Computed properties of Al2WO6 (Cmmm)

Al2WO6 was derived from Ga2WO6 (P42/mnm) by rearranging the Ga and W atoms into a pattern of space group Cmmm, then replacing Ga by Al.

How was it computed?
The geometry is from PBEsol (VASP, 520 eV cutoff) under symmetry constraints. Single-point runs followed with the hybrid HSE06@PBE (GPAW). Values from the machine-learned potential PET-OMat-S follow a separate relaxation.

Computing times, on virtual CPUs of a shared server
Method | k-points | One run
PBEsol (VASP) | 4×4×2 | not given
HSE06@PBE (GPAW) | 3×3×1 | 83 s on 4 CPUs
PET-OMat-S | n/a | under 1 s on 1 CPU
One run is the wall time to compute the 18-atom cell from scratch, at fixed geometry with those k-points, plus any analysis of its bands, orbitals and charges, which differs between methods.

Spin-orbit coupling is left out of the properties listed below, though the crystal holds W.

Where are the atoms?
The crystal is orthorhombic (Cmmm). Its primitive cell in extended XYZ format, in Å:
18
Lattice="4.5021 -0.0935 0 -0.0935 4.5021 0 0 0 8.6927" pbc="T T T"
O 3.091 3.091 1.397
O 3.049 3.049 7.174
O 3.049 3.049 4.313
O 3.577 0.817 8.598
O 3.577 0.817 2.889
O 3.592 0.802 5.743
O 0.817 3.577 2.889
O 0.802 3.592 5.743
O 0.817 3.577 8.598
O 1.345 1.345 4.313
O 1.303 1.303 1.397
O 1.345 1.345 7.174
Al 2.197 2.197 2.754
Al 2.197 2.197 5.743
Al 4.401 4.401 1.397
Al 2.197 2.197 0.04
W 4.401 4.401 7.283
W 4.401 4.401 4.204

What does the calculation predict?
Property | Method and value
Band gap (eV) | PBEsol gives 1.64, HSE06@PBE gives 3.57
Formation energy (eV/atom) | PBEsol gives −2.677
Volume per atom (Å³) | PBEsol gives 9.78, PET-OMat-S gives 10.12
Bulk modulus (GPa) | PET-OMat-S gives 200
Harmonic-mean electron mass (m_e) | PBEsol gives 1.269

In PBEsol the gap is direct; the valence edge is mainly O p; the conduction edge is mainly W d and O p.

What is known of its stability?
At 0 K, PET-OMat-S finds no imaginary vibration in a supercell of 72 atoms.